Relaxed structures: BaZnAsF

One point defect at a time was put into BaZnAsF: F vacancy; Zn vacancy. The perfect cell has 32 atoms. Its lattice was held, and the atoms relaxed.

A neutral F vacancy in BaZnAsF (P4/nmm), 32-atom cell, relaxed in r2SCAN (VASP):
{"group": "I-4m2", "cell": {"a": 8.465, "c": 19.117}, "sites": [["As", "8i", 0, 0.2478, 0.3261], ["As", "8i", 0, 0.2496, 0.8276], ["Ba", "8i", 0, 0.2533, 0.581], ["Ba", "8i", 0, 0.2605, 0.0905], ["F", "2b", 0, 0, 0.5], ["F", "4f", 0, 0.5, 0.003], ["F", "8g", 0.2373, 0.2373, 0], ["Zn", "2c", 0, 0.5, 0.25], ["Zn", "2d", 0, 0.5, 0.75], ["Zn", "4e", 0, 0, 0.2497], ["Zn", "8h", 0.2482, 0.2518, 0.75]]}

A neutral F vacancy in BaZnAsF (P4/nmm), 32-atom cell, relaxed in PBE (VASP):
{"group": "I-4m2", "cell": {"a": 8.542, "c": 19.217}, "sites": [["As", "8i", 0, 0.2473, 0.3269], ["As", "8i", 0, 0.2497, 0.8288], ["Ba", "8i", 0, 0.2541, 0.5807], ["Ba", "8i", 0, 0.2611, 0.0915], ["F", "2b", 0, 0, 0.5], ["F", "4f", 0, 0.5, 0.0036], ["F", "8g", 0.2353, 0.2353, 0], ["Zn", "2c", 0, 0.5, 0.25], ["Zn", "2d", 0, 0.5, 0.75], ["Zn", "4e", 0, 0, 0.2494], ["Zn", "8h", 0.2476, 0.2524, 0.75]]}

A neutral Zn vacancy in BaZnAsF (P4/nmm), 32-atom cell, spin-polarized, relaxed in r2SCAN (VASP):
{"group": "I-4m2", "cell": {"a": 8.465, "c": 19.117}, "sites": [["As", "8i", 0, 0.2471, 0.3251], ["As", "8i", 0, 0.2501, 0.8263], ["Ba", "8i", 0, 0.2495, 0.0827], ["Ba", "8i", 0, 0.2506, 0.5814], ["F", "2a", 0, 0, 0], ["F", "2b", 0, 0, 0.5], ["F", "4f", 0, 0.5, 0.0015], ["F", "8g", 0.2495, 0.2495, 0], ["Zn", "2d", 0, 0.5, 0.75], ["Zn", "4e", 0, 0, 0.2515], ["Zn", "8h", 0.242, 0.258, 0.25]]}

A neutral Zn vacancy in BaZnAsF (P4/nmm), 32-atom cell, spin-polarized, relaxed in PBE (VASP):
{"group": "I-4m2", "cell": {"a": 8.542, "c": 19.217}, "sites": [["As", "8i", 0, 0.2482, 0.3268], ["As", "8i", 0, 0.2492, 0.8266], ["Ba", "8i", 0, 0.2498, 0.0821], ["Ba", "8i", 0, 0.2498, 0.5814], ["F", "2a", 0, 0, 0], ["F", "2b", 0, 0, 0.5], ["F", "4f", 0, 0.5, 0.001], ["F", "8g", 0.2496, 0.2496, 0], ["Zn", "2d", 0, 0.5, 0.75], ["Zn", "4e", 0, 0, 0.2529], ["Zn", "8h", 0.2401, 0.2599, 0.25]]}
